Trigonal SnSi6C2Ge5 from first principles

The starting structure is that of SiGe (F-43m), with 1/7 of the Si replaced by Sn and 2/7 of the Ge replaced by C in one ordered arrangement.

VASP relaxed the cell in r2SCAN, with PBE PAW potentials (C, Si, Ge_d, Sn_d), a 520 eV cutoff, Gaussian smearing of 0.1 eV. A copy was also relaxed with the machine-learned potential PET-OMAD-S.

Computing times, on virtual CPUs of a shared Intel Xeon server
Method | k-points | One run
r2SCAN (VASP) | 10×10×10 | 4.7 min on 16 CPUs
TM (VASP) | 10×10×10 | 5.5 min on 16 CPUs
PET-OMAD-S | n/a | under 1 s on 1 CPU
One run is the wall time to compute the 14-atom cell from scratch, at fixed geometry with those k-points, plus any analysis of its bands, orbitals and charges, which differs between methods.

The formation energy's elemental references include diamond-cubic C. The density of states is a broadened average over interpolated bands, and can be 20% or more from the value at the Fermi level itself.

Method | Formation energy (eV/atom) | Volume per atom (Å³) | Bulk modulus (GPa) | Density of states within 0.4 eV of E_F (states/eV per atom)
r2SCAN | 0.260 | 18.91 | n/a | 0.06
PET-OMAD-S | 0.247 | 18.69 | 90 | n/a

It has no band gap in r2SCAN.

At 0 K, PET-OMAD-S finds no imaginary vibration in a supercell of 56 atoms. In r2SCAN it is unstable against its elements.

data_SnSi6C2Ge5
_symmetry_space_group_name_H-M 'R3m'
_symmetry_Int_Tables_number 160
_cell_length_a 3.763
_cell_length_b 3.763
_cell_length_c 64.761
_cell_angle_alpha 90
_cell_angle_beta 90
_cell_angle_gamma 120
loop_
_atom_site_label
_atom_site_fract_x
_atom_site_fract_y
_atom_site_fract_z
C1 0 0 0.6053
C2 0 0 0.1773
Si1 0 0 0.9972
Si2 0 0 0.2804
Si3 0 0 0.5759
Si4 0 0 0.1482
Si5 0 0 0.431
Si6 0 0 0.714
Ge1 0 0 0.3172
Ge2 0 0 0.8957
Ge3 0 0 0.4677
Ge4 0 0 0.7509
Ge5 0 0 0.034
Sn1 0 0 0.8551